Relaxed structures: Mo2GaC

In Mo2GaC, one Ga atom in 8 was replaced by Mg, Cr or Pd. All runs used one cell of 32 atoms, in which the atoms and the lattice relaxed.

Mo2GaC (P63/mmc), relaxed in HSE03:
{"group": "P6_3/mmc", "cell": {"a": 3.051, "c": 13.035}, "sites": [["C", "2a", 0, 0, 0], ["Ga", "2d", "1/3", "2/3", 0.75], ["Mo", "4f", "1/3", "2/3", 0.0874]]}

Mg substituting for Ga in Mo2GaC (P63/mmc), 1 in 8, relaxed in r2SCAN:
{"group": "P-6m2", "cell": {"a": 6.1, "c": 13.228}, "sites": [["C", "2h", "1/3", "2/3", 0.2578], ["C", "6n", 0.3352, 0.1676, 0.2505], ["Ga", "1f", "2/3", "1/3", 0.5], ["Ga", "3j", 0.0104, 0.5052, 0], ["Ga", "3k", 0.1644, 0.3288, 0.5], ["Mg", "1a", 0, 0, 0], ["Mo", "2g", 0, 0, 0.3383], ["Mo", "2i", "2/3", "1/3", 0.1593], ["Mo", "6n", 0.1719, 0.3438, 0.1666], ["Mo", "6n", 0.5022, 0.0045, 0.3424]]}

Mg substituting for Ga in Mo2GaC (P63/mmc), 1 in 8, relaxed in PBEsol:
{"group": "P-6m2", "cell": {"a": 6.057, "c": 13.193}, "sites": [["C", "2h", "1/3", "2/3", 0.2572], ["C", "6n", 0.3352, 0.1676, 0.2505], ["Ga", "1f", "2/3", "1/3", 0.5], ["Ga", "3j", 0.0093, 0.5046, 0], ["Ga", "3k", 0.1649, 0.3298, 0.5], ["Mg", "1a", 0, 0, 0], ["Mo", "2g", 0, 0, 0.3383], ["Mo", "2i", "2/3", "1/3", 0.1597], ["Mo", "6n", 0.1716, 0.3432, 0.1664], ["Mo", "6n", 0.5021, 0.0042, 0.3421]]}

Mg substituting for Ga in Mo2GaC (P63/mmc), 1 in 8, relaxed in HSE03:
{"group": "P-6m2", "cell": {"a": 6.077, "c": 13.195}, "sites": [["C", "2h", "1/3", "2/3", 0.2573], ["C", "6n", 0.3345, 0.1672, 0.2505], ["Ga", "1f", "2/3", "1/3", 0.5], ["Ga", "3j", 0.0089, 0.5044, 0], ["Ga", "3k", 0.165, 0.3299, 0.5], ["Mg", "1a", 0, 0, 0], ["Mo", "2g", 0, 0, 0.3374], ["Mo", "2i", "2/3", "1/3", 0.1611], ["Mo", "6n", 0.1717, 0.3434, 0.1674], ["Mo", "6n", 0.5022, 0.0043, 0.341]]}

Mg substituting for Ga in Mo2GaC (P63/mmc), 1 in 8, relaxed in HSE06:
{"group": "P-6m2", "cell": {"a": 6.07, "c": 13.185}, "sites": [["C", "2h", "1/3", "2/3", 0.2575], ["C", "6n", 0.3345, 0.1672, 0.2505], ["Ga", "1f", "2/3", "1/3", 0.5], ["Ga", "3j", 0.0091, 0.5046, 0], ["Ga", "3k", 0.1648, 0.3296, 0.5], ["Mg", "1a", 0, 0, 0], ["Mo", "2g", 0, 0, 0.3376], ["Mo", "2i", "2/3", "1/3", 0.1608], ["Mo", "6n", 0.1719, 0.3438, 0.1673], ["Mo", "6n", 0.5022, 0.0044, 0.3412]]}

Cr substituting for Ga in Mo2GaC (P63/mmc), 1 in 8, spin-polarized, relaxed in r2SCAN:
{"group": "P-6m2", "cell": {"a": 6.079, "c": 13.257}, "sites": [["C", "2h", "1/3", "2/3", 0.2537], ["C", "6n", 0.3357, 0.1678, 0.251], ["Cr", "1a", 0, 0, 0], ["Ga", "1f", "2/3", "1/3", 0.5], ["Ga", "3j", 0.0081, 0.504, 0], ["Ga", "3k", 0.1655, 0.331, 0.5], ["Mo", "2g", 0, 0, 0.3394], ["Mo", "2i", "2/3", "1/3", 0.1603], ["Mo", "6n", 0.1683, 0.3367, 0.1653], ["Mo", "6n", 0.5009, 0.0019, 0.3416]]}

Cr substituting for Ga in Mo2GaC (P63/mmc), 1 in 8, spin-polarized, relaxed in PBEsol:
{"group": "P-6m2", "cell": {"a": 6.034, "c": 13.184}, "sites": [["C", "2h", "1/3", "2/3", 0.2515], ["C", "6n", 0.3351, 0.1675, 0.2501], ["Cr", "1a", 0, 0, 0], ["Ga", "1f", "2/3", "1/3", 0.5], ["Ga", "3j", 0.0049, 0.5025, 0], ["Ga", "3k", 0.166, 0.3319, 0.5], ["Mo", "2g", 0, 0, 0.3389], ["Mo", "2i", "2/3", "1/3", 0.1604], ["Mo", "6n", 0.167, 0.334, 0.1629], ["Mo", "6n", 0.5003, 0.0005, 0.34]]}

Cr substituting for Ga in Mo2GaC (P63/mmc), 1 in 8, spin-polarized, relaxed in HSE03:
{"group": "P-6m2", "cell": {"a": 6.058, "c": 13.238}, "sites": [["C", "2h", "1/3", "2/3", 0.2541], ["C", "6n", 0.335, 0.1675, 0.2514], ["Cr", "1a", 0, 0, 0], ["Ga", "1f", "2/3", "1/3", 0.5], ["Ga", "3j", 0.0072, 0.5036, 0], ["Ga", "3k", 0.1659, 0.3319, 0.5], ["Mo", "2g", 0, 0, 0.3391], ["Mo", "2i", "2/3", "1/3", 0.1622], ["Mo", "6n", 0.1686, 0.3372, 0.167], ["Mo", "6n", 0.501, 0.002, 0.3408]]}

Cr substituting for Ga in Mo2GaC (P63/mmc), 1 in 8, spin-polarized, relaxed in HSE06:
{"group": "P-6m2", "cell": {"a": 6.051, "c": 13.228}, "sites": [["C", "2h", "1/3", "2/3", 0.2541], ["C", "6n", 0.3349, 0.1675, 0.2516], ["Cr", "1a", 0, 0, 0], ["Ga", "1f", "2/3", "1/3", 0.5], ["Ga", "3j", 0.0071, 0.5036, 0], ["Ga", "3k", 0.166, 0.3321, 0.5], ["Mo", "2g", 0, 0, 0.3394], ["Mo", "2i", "2/3", "1/3", 0.1622], ["Mo", "6n", 0.1685, 0.3371, 0.167], ["Mo", "6n", 0.5009, 0.0019, 0.341]]}

Pd substituting for Ga in Mo2GaC (P63/mmc), 1 in 8, relaxed in r2SCAN:
{"group": "P-6m2", "cell": {"a": 6.083, "c": 13.235}, "sites": [["C", "2h", "1/3", "2/3", 0.2499], ["C", "6n", 0.335, 0.1675, 0.2524], ["Ga", "1f", "2/3", "1/3", 0.5], ["Ga", "3j", 0.0012, 0.5006, 0], ["Ga", "3k", 0.1668, 0.3336, 0.5], ["Mo", "2g", 0, 0, 0.3413], ["Mo", "2i", "2/3", "1/3", 0.1627], ["Mo", "6n", 0.001, 0.5005, 0.3415], ["Mo", "6n", 0.1664, 0.3329, 0.1655], ["Pd", "1a", 0, 0, 0]]}

Pd substituting for Ga in Mo2GaC (P63/mmc), 1 in 8, relaxed in PBEsol:
{"group": "P-6m2", "cell": {"a": 6.038, "c": 13.209}, "sites": [["C", "2h", "1/3", "2/3", 0.2499], ["C", "6n", 0.3348, 0.1674, 0.2523], ["Ga", "1f", "2/3", "1/3", 0.5], ["Ga", "3j", 0.0002, 0.5001, 0], ["Ga", "3k", 0.1668, 0.3336, 0.5], ["Mo", "2g", 0, 0, 0.3411], ["Mo", "2i", "2/3", "1/3", 0.163], ["Mo", "6n", 0.0012, 0.5006, 0.3412], ["Mo", "6n", 0.1662, 0.3324, 0.1651], ["Pd", "1a", 0, 0, 0]]}

Pd substituting for Ga in Mo2GaC (P63/mmc), 1 in 8, relaxed in HSE03:
{"group": "P-6m2", "cell": {"a": 6.055, "c": 13.225}, "sites": [["C", "2h", "1/3", "2/3", 0.2499], ["C", "6n", 0.3345, 0.1672, 0.2526], ["Ga", "1f", "2/3", "1/3", 0.5], ["Ga", "3j", 0.5001, 0.0003, 0], ["Ga", "3k", 0.167, 0.3341, 0.5], ["Mo", "2g", 0, 0, 0.3407], ["Mo", "2i", "2/3", "1/3", 0.1645], ["Mo", "6n", 0.0011, 0.5005, 0.3405], ["Mo", "6n", 0.1663, 0.3326, 0.1666], ["Pd", "1a", 0, 0, 0]]}

Pd substituting for Ga in Mo2GaC (P63/mmc), 1 in 8, relaxed in HSE06:
{"group": "P-6m2", "cell": {"a": 6.049, "c": 13.214}, "sites": [["C", "2h", "1/3", "2/3", 0.2501], ["C", "6n", 0.3344, 0.1672, 0.2528], ["Ga", "1f", "2/3", "1/3", 0.5], ["Ga", "3j", 0.5002, 0.0005, 0], ["Ga", "3k", 0.1671, 0.3343, 0.5], ["Mo", "2g", 0, 0, 0.3411], ["Mo", "2i", "2/3", "1/3", 0.1646], ["Mo", "6n", 0.001, 0.5005, 0.3407], ["Mo", "6n", 0.1662, 0.3325, 0.1667], ["Pd", "1a", 0, 0, 0]]}
